Relaxed structures: MnSe

In MnSe, every Mn atom was replaced by Ca or Fe. Each began in the structure of MnSe, and the atoms and the lattice relaxed within its symmetry.

FeSe (R-3m), held on the lattice of MnSe, spin-polarized, relaxed in PBEsol (VASP):
{"group": "R-3m", "cell": {"a": 3.752, "c": 9.15}, "sites": [["Fe", "3a", 0, 0, 0], ["Se", "3b", 0, 0, 0.5]]}
